Relaxed structures: InSH

A uniaxial stress strained InSH along [001]. Positive strain is tensile. Indices refer to the conventional cell of the ordered crystal (Pm). The atoms and the rest of the lattice relaxed, so that the only stress is the imposed one.

InSH (Pm), relaxed in HSE06+D3 (VASP):
{"group": "Pm", "cell": {"a": 3.869, "b": 10.46, "c": 3.869, "beta": 119.97}, "sites": [["H", "1a", 0.0808, 0, 0.0959], ["H", "1a", 0.9277, 0, 0.8796], ["In", "2c", 0.0018, 0.3665, 0.0048], ["S", "2c", 0.6684, 0.2561, 0.3383]]}

InSH (Pm), relaxed in rev-vdW-DF2 (VASP):
{"group": "Pm", "cell": {"a": 3.879, "b": 10.48, "c": 3.88, "beta": 119.94}, "sites": [["H", "1a", 0.0832, 0, 0.0959], ["H", "1a", 0.9265, 0, 0.8788], ["In", "2c", 0.0015, 0.3663, 0.0049], ["S", "2c", 0.6681, 0.2522, 0.3386]]}

InSH (Pm), relaxed in r2SCAN+D3(BJ) (VASP):
{"group": "Pm", "cell": {"a": 3.861, "b": 10.315, "c": 3.862, "beta": 119.94}, "sites": [["H", "1a", 0.0824, 0, 0.0952], ["H", "1a", 0.9269, 0, 0.88], ["In", "2c", 0.0016, 0.3648, 0.0048], ["S", "2c", 0.6682, 0.2511, 0.3384]]}

InSH (Pm), -2% uniaxial strain along [001], relaxed in HSE06+D3 (VASP):
{"group": "Pm", "cell": {"a": 3.792, "b": 10.499, "c": 3.867, "beta": 119.34}, "sites": [["H", "1b", 0.119, 0.5, 0.0691], ["H", "1b", 0.9019, 0.5, 0.9122], ["In", "2c", 0.9946, 0.1329, 0.9977], ["S", "2c", 0.6642, 0.2445, 0.3373]]}

InSH (Pm), -2% uniaxial strain along [001], relaxed in rev-vdW-DF2 (VASP):
{"group": "Pm", "cell": {"a": 3.803, "b": 10.533, "c": 3.877, "beta": 119.31}, "sites": [["H", "1b", 0.1201, 0.5, 0.0706], ["H", "1b", 0.9018, 0.5, 0.9117], ["In", "2c", 0.9943, 0.1329, 0.9973], ["S", "2c", 0.6639, 0.248, 0.3371]]}

InSH (Pm), -2% uniaxial strain along [001], relaxed in r2SCAN+D3(BJ) (VASP):
{"group": "Pm", "cell": {"a": 3.785, "b": 10.339, "c": 3.86, "beta": 119.3}, "sites": [["H", "1b", 0.1181, 0.5, 0.0684], ["H", "1b", 0.9016, 0.5, 0.9111], ["In", "2c", 0.9948, 0.1349, 0.9979], ["S", "2c", 0.6645, 0.2497, 0.3379]]}

InSH (Pm), -1% uniaxial strain along [001], relaxed in HSE06+D3 (VASP):
{"group": "Pm", "cell": {"a": 3.831, "b": 10.484, "c": 3.868, "beta": 119.65}, "sites": [["H", "1b", 0.1195, 0.5, 0.0709], ["H", "1b", 0.903, 0.5, 0.9154], ["In", "2c", 0.9949, 0.1331, 0.998], ["S", "2c", 0.663, 0.2441, 0.3345]]}

InSH (Pm), -1% uniaxial strain along [001], relaxed in rev-vdW-DF2 (VASP):
{"group": "Pm", "cell": {"a": 3.841, "b": 10.507, "c": 3.878, "beta": 119.62}, "sites": [["H", "1b", 0.1207, 0.5, 0.0719], ["H", "1b", 0.9029, 0.5, 0.9145], ["In", "2c", 0.9947, 0.1333, 0.9979], ["S", "2c", 0.6627, 0.2479, 0.3345]]}

InSH (Pm), -1% uniaxial strain along [001], relaxed in r2SCAN+D3(BJ) (VASP):
{"group": "Pm", "cell": {"a": 3.823, "b": 10.332, "c": 3.86, "beta": 119.62}, "sites": [["H", "1b", 0.119, 0.5, 0.0709], ["H", "1b", 0.9032, 0.5, 0.9142], ["In", "2c", 0.9951, 0.135, 0.9982], ["S", "2c", 0.663, 0.2492, 0.3349]]}

InSH (Pm), +1% uniaxial strain along [001], relaxed in HSE06+D3 (VASP):
{"group": "Pm", "cell": {"a": 3.868, "b": 10.48, "c": 3.87, "beta": 119.33}, "sites": [["H", "1b", 0.0194, 0.5, 0.0941], ["H", "1b", 0.9528, 0.5, 0.8777], ["In", "2c", 0.0025, 0.1333, 0.0048], ["S", "2c", 0.6678, 0.2429, 0.3401]]}

InSH (Pm), +1% uniaxial strain along [001], relaxed in rev-vdW-DF2 (VASP):
{"group": "Pm", "cell": {"a": 3.88, "b": 10.453, "c": 3.885, "beta": 119.38}, "sites": [["H", "1b", 0.0137, 0.5, 0.0946], ["H", "1b", 0.9535, 0.5, 0.8783], ["In", "2c", 0.0036, 0.1341, 0.0045], ["S", "2c", 0.6692, 0.2478, 0.3399]]}

InSH (Pm), +1% uniaxial strain along [001], relaxed in r2SCAN+D3(BJ) (VASP):
{"group": "Pm", "cell": {"a": 3.862, "b": 10.277, "c": 3.866, "beta": 119.36}, "sites": [["H", "1b", 0.0146, 0.5, 0.0932], ["H", "1b", 0.954, 0.5, 0.8784], ["In", "2c", 0.0033, 0.1358, 0.0048], ["S", "2c", 0.6688, 0.2491, 0.3401]]}

InSH (Pm), +2% uniaxial strain along [001], relaxed in HSE06+D3 (VASP):
{"group": "Pm", "cell": {"a": 3.869, "b": 10.444, "c": 3.871, "beta": 118.68}, "sites": [["H", "1b", 0.0258, 0.5, 0.0923], ["H", "1b", 0.952, 0.5, 0.8753], ["In", "2c", 0.0019, 0.1338, 0.0051], ["S", "2c", 0.6656, 0.243, 0.3419]]}

InSH (Pm), +2% uniaxial strain along [001], relaxed in rev-vdW-DF2 (VASP):
{"group": "Pm", "cell": {"a": 3.881, "b": 10.426, "c": 3.885, "beta": 118.72}, "sites": [["H", "1b", 0.0234, 0.5, 0.0924], ["H", "1b", 0.9527, 0.5, 0.8745], ["In", "2c", 0.0022, 0.1345, 0.0052], ["S", "2c", 0.6661, 0.2477, 0.3421]]}

InSH (Pm), +2% uniaxial strain along [001], relaxed in r2SCAN+D3(BJ) (VASP):
{"group": "Pm", "cell": {"a": 3.862, "b": 10.251, "c": 3.866, "beta": 118.7}, "sites": [["H", "1b", 0.0202, 0.5, 0.091], ["H", "1b", 0.9564, 0.5, 0.8763], ["In", "2c", 0.0022, 0.1361, 0.0051], ["S", "2c", 0.6659, 0.249, 0.342]]}

InSH (Pm), +2% uniaxial strain along [001], other dimensions held, relaxed in HSE06+D3 (VASP):
{"group": "Pm", "cell": {"a": 3.888, "b": 10.463, "c": 3.891, "beta": 119.02}, "sites": [["H", "1b", 0.0142, 0.5, 0.0908], ["H", "1b", 0.9547, 0.5, 0.8775], ["In", "2c", 0.0037, 0.1336, 0.0054], ["S", "2c", 0.6683, 0.2419, 0.3413]]}

InSH (Pm), +2% uniaxial strain along [001], other dimensions held, relaxed in rev-vdW-DF2 (VASP):
{"group": "Pm", "cell": {"a": 3.899, "b": 10.48, "c": 3.903, "beta": 119.03}, "sites": [["H", "1b", 0.016, 0.5, 0.0915], ["H", "1b", 0.9524, 0.5, 0.8758], ["In", "2c", 0.0037, 0.1339, 0.0055], ["S", "2c", 0.6684, 0.2459, 0.3416]]}

InSH (Pm), +2% uniaxial strain along [001], other dimensions held, relaxed in r2SCAN+D3(BJ) (VASP):
{"group": "Pm", "cell": {"a": 3.881, "b": 10.289, "c": 3.885, "beta": 119.03}, "sites": [["H", "1b", 0.0153, 0.5, 0.0907], ["H", "1b", 0.954, 0.5, 0.8771], ["In", "2c", 0.0036, 0.1357, 0.0054], ["S", "2c", 0.6682, 0.2475, 0.3415]]}
